Relaxed structures: NbRu2Al

In NbRu2Al, one Nb atom in 8 was replaced by Ag, Pb or Bi. All runs used one cell of 32 atoms, in which the atoms and the lattice relaxed.

Ag substituting for Nb in NbRu2Al (Fm-3m), 1 in 8, relaxed in r2SCAN:
{"group": "Fm-3m", "cell": {"a": 12.299}, "sites": [["Ag", "4a", 0, 0, 0], ["Al", "8c", 0.25, 0.25, 0.25], ["Al", "24e", 0, 0, 0.2492], ["Nb", "4b", 0, 0, 0.5], ["Nb", "24d", 0, 0.25, 0.25], ["Ru", "32f", 0.1245, 0.1245, 0.3755], ["Ru", "32f", 0.1261, 0.1261, 0.1261]]}

Ag substituting for Nb in NbRu2Al (Fm-3m), 1 in 8, relaxed in PBEsol:
{"group": "Fm-3m", "cell": {"a": 12.243}, "sites": [["Ag", "4a", 0, 0, 0], ["Al", "8c", 0.25, 0.25, 0.25], ["Al", "24e", 0, 0, 0.2491], ["Nb", "4b", 0, 0, 0.5], ["Nb", "24d", 0, 0.25, 0.25], ["Ru", "32f", 0.1245, 0.1245, 0.3755], ["Ru", "32f", 0.1261, 0.1261, 0.1261]]}

Ag substituting for Nb in NbRu2Al (Fm-3m), 1 in 8, relaxed in r2SCAN+SOC:
{"group": "Fm-3m", "cell": {"a": 12.3}, "sites": [["Ag", "4a", 0, 0, 0], ["Al", "8c", 0.25, 0.25, 0.25], ["Al", "24e", 0, 0, 0.2492], ["Nb", "4b", 0, 0, 0.5], ["Nb", "24d", 0, 0.25, 0.25], ["Ru", "32f", 0.1245, 0.1245, 0.3755], ["Ru", "32f", 0.1261, 0.1261, 0.1261]]}

Ag substituting for Nb in NbRu2Al (Fm-3m), 1 in 8, relaxed in HSE06:
{"group": "Fm-3m", "cell": {"a": 12.242}, "sites": [["Ag", "4a", 0, 0, 0], ["Al", "8c", 0.25, 0.25, 0.25], ["Al", "24e", 0, 0, 0.2492], ["Nb", "4b", 0, 0, 0.5], ["Nb", "24d", 0, 0.25, 0.25], ["Ru", "32f", 0.1245, 0.1245, 0.3755], ["Ru", "32f", 0.1263, 0.1263, 0.1263]]}

Ag substituting for Nb in NbRu2Al (Fm-3m), 1 in 8, relaxed in HISS:
{"group": "Fm-3m", "cell": {"a": 12.206}, "sites": [["Ag", "4a", 0, 0, 0], ["Al", "8c", 0.25, 0.25, 0.25], ["Al", "24e", 0, 0, 0.2494], ["Nb", "4b", 0, 0, 0.5], ["Nb", "24d", 0, 0.25, 0.25], ["Ru", "32f", 0.1245, 0.1245, 0.3755], ["Ru", "32f", 0.1263, 0.1263, 0.1263]]}

Pb substituting for Nb in NbRu2Al (Fm-3m), 1 in 8, relaxed in r2SCAN:
{"group": "Fm-3m", "cell": {"a": 12.345}, "sites": [["Al", "8c", 0.25, 0.25, 0.25], ["Al", "24e", 0, 0, 0.2531], ["Nb", "4b", 0, 0, 0.5], ["Nb", "24d", 0, 0.25, 0.25], ["Pb", "4a", 0, 0, 0], ["Ru", "32f", 0.1246, 0.1246, 0.3754], ["Ru", "32f", 0.127, 0.127, 0.127]]}

Pb substituting for Nb in NbRu2Al (Fm-3m), 1 in 8, relaxed in PBEsol:
{"group": "Fm-3m", "cell": {"a": 12.29}, "sites": [["Al", "8c", 0.25, 0.25, 0.25], ["Al", "24e", 0, 0, 0.2531], ["Nb", "4b", 0, 0, 0.5], ["Nb", "24d", 0, 0.25, 0.25], ["Pb", "4a", 0, 0, 0], ["Ru", "32f", 0.1246, 0.1246, 0.3754], ["Ru", "32f", 0.127, 0.127, 0.127]]}

Pb substituting for Nb in NbRu2Al (Fm-3m), 1 in 8, relaxed in r2SCAN+SOC:
{"group": "Fm-3m", "cell": {"a": 12.344}, "sites": [["Al", "8c", 0.25, 0.25, 0.25], ["Al", "24e", 0, 0, 0.2531], ["Nb", "4b", 0, 0, 0.5], ["Nb", "24d", 0, 0.25, 0.25], ["Pb", "4a", 0, 0, 0], ["Ru", "32f", 0.1246, 0.1246, 0.3754], ["Ru", "32f", 0.1269, 0.1269, 0.1269]]}

Pb substituting for Nb in NbRu2Al (Fm-3m), 1 in 8, relaxed in HSE06:
{"group": "Fm-3m", "cell": {"a": 12.285}, "sites": [["Al", "8c", 0.25, 0.25, 0.25], ["Al", "24e", 0, 0, 0.2529], ["Nb", "4b", 0, 0, 0.5], ["Nb", "24d", 0, 0.25, 0.25], ["Pb", "4a", 0, 0, 0], ["Ru", "32f", 0.1246, 0.1246, 0.3754], ["Ru", "32f", 0.127, 0.127, 0.127]]}

Pb substituting for Nb in NbRu2Al (Fm-3m), 1 in 8, relaxed in HISS:
{"group": "Fm-3m", "cell": {"a": 12.248}, "sites": [["Al", "8c", 0.25, 0.25, 0.25], ["Al", "24e", 0, 0, 0.2527], ["Nb", "4b", 0, 0, 0.5], ["Nb", "24d", 0, 0.25, 0.25], ["Pb", "4a", 0, 0, 0], ["Ru", "32f", 0.1246, 0.1246, 0.3754], ["Ru", "32f", 0.127, 0.127, 0.127]]}

Bi substituting for Nb in NbRu2Al (Fm-3m), 1 in 8, relaxed in r2SCAN:
{"group": "Fm-3m", "cell": {"a": 12.348}, "sites": [["Al", "8c", 0.25, 0.25, 0.25], ["Al", "24e", 0, 0, 0.2544], ["Bi", "4a", 0, 0, 0], ["Nb", "4b", 0, 0, 0.5], ["Nb", "24d", 0, 0.25, 0.25], ["Ru", "32f", 0.1247, 0.1247, 0.3753], ["Ru", "32f", 0.1263, 0.1263, 0.1263]]}

Bi substituting for Nb in NbRu2Al (Fm-3m), 1 in 8, relaxed in PBEsol:
{"group": "Fm-3m", "cell": {"a": 12.293}, "sites": [["Al", "8c", 0.25, 0.25, 0.25], ["Al", "24e", 0, 0, 0.2545], ["Bi", "4a", 0, 0, 0], ["Nb", "4b", 0, 0, 0.5], ["Nb", "24d", 0, 0.25, 0.25], ["Ru", "32f", 0.1248, 0.1248, 0.3752], ["Ru", "32f", 0.1264, 0.1264, 0.1264]]}

Bi substituting for Nb in NbRu2Al (Fm-3m), 1 in 8, relaxed in r2SCAN+SOC:
{"group": "Fm-3m", "cell": {"a": 12.348}, "sites": [["Al", "8c", 0.25, 0.25, 0.25], ["Al", "24e", 0, 0, 0.2545], ["Bi", "4a", 0, 0, 0], ["Nb", "4b", 0, 0, 0.5], ["Nb", "24d", 0, 0.25, 0.25], ["Ru", "32f", 0.1247, 0.1247, 0.3753], ["Ru", "32f", 0.1263, 0.1263, 0.1263]]}

Bi substituting for Nb in NbRu2Al (Fm-3m), 1 in 8, relaxed in HSE06:
{"group": "Fm-3m", "cell": {"a": 12.287}, "sites": [["Al", "8c", 0.25, 0.25, 0.25], ["Al", "24e", 0, 0, 0.2543], ["Bi", "4a", 0, 0, 0], ["Nb", "4b", 0, 0, 0.5], ["Nb", "24d", 0, 0.25, 0.25], ["Ru", "32f", 0.1247, 0.1247, 0.3753], ["Ru", "32f", 0.1263, 0.1263, 0.1263]]}

Bi substituting for Nb in NbRu2Al (Fm-3m), 1 in 8, relaxed in HISS:
{"group": "Fm-3m", "cell": {"a": 12.248}, "sites": [["Al", "8c", 0.25, 0.25, 0.25], ["Al", "24e", 0, 0, 0.2541], ["Bi", "4a", 0, 0, 0], ["Nb", "4b", 0, 0, 0.5], ["Nb", "24d", 0, 0.25, 0.25], ["Ru", "32f", 0.1247, 0.1247, 0.3753], ["Ru", "32f", 0.1263, 0.1263, 0.1263]]}
